Ag5AuSn2 (Pm)

Ag5AuSn2 was derived from Ag5CuSn2 (Pm; itself made from Ag3Sn by substitution) by replacing Cu by Au.

How was it computed?
The geometry is from PBEsol (420 eV cutoff) under symmetry constraints. Values from the machine-learned potential PET-OMat-S and r2SCAN follow a separate relaxation.

Computing times, on virtual CPUs of a shared Intel Xeon (Granite Rapids) server
Method | k-points | One run
PBEsol | 7×8×6 | 2.8 min on 2 CPUs
r2SCAN | 7×8×6 | 2.5 min on 2 CPUs
PET-OMat-S | n/a | under 1 s on 1 CPU
One run is the wall time to compute the 8-atom cell from scratch, at fixed geometry with those k-points, plus any analysis of its bands, orbitals and charges, which differs between methods.

The density of states is a broadened average over interpolated bands, and can be 20% or more from the value at the Fermi level itself.

Where are the atoms?
data_Ag5AuSn2
_symmetry_space_group_name_H-M 'Pm'
_symmetry_Int_Tables_number 6
_cell_length_a 5.109
_cell_length_b 4.796
_cell_length_c 5.947
_cell_angle_alpha 90
_cell_angle_beta 90.04
_cell_angle_gamma 90
loop_
_atom_site_label
_atom_site_fract_x
_atom_site_fract_y
_atom_site_fract_z
Au1 0.1677 0 0.7485
Ag1 0.325 0.5 0.0028
Ag2 0.6782 0 0.4983
Ag3 0.1638 0 0.2504
Ag4 0.8335 0.5 0.2492
Ag5 0.8335 0.5 0.7516
Sn1 0.6694 0 0.9979
Sn2 0.329 0.5 0.5014

What does the calculation predict?
Formation energy (eV/atom): PBEsol gives −0.072, PET-OMat-S gives −0.045, r2SCAN gives −0.006
Volume per atom (Å³): PBEsol gives 18.21, PET-OMat-S gives 19.47, r2SCAN gives 18.84
Bulk modulus (GPa): PET-OMat-S gives 73
Density of states at E_F (states/eV per atom): PBEsol gives 0.26, r2SCAN gives 0.26

It has no band gap in PBEsol.

What is known of its stability?
At 0 K, PET-OMat-S finds no imaginary vibration in a supercell of 64 atoms.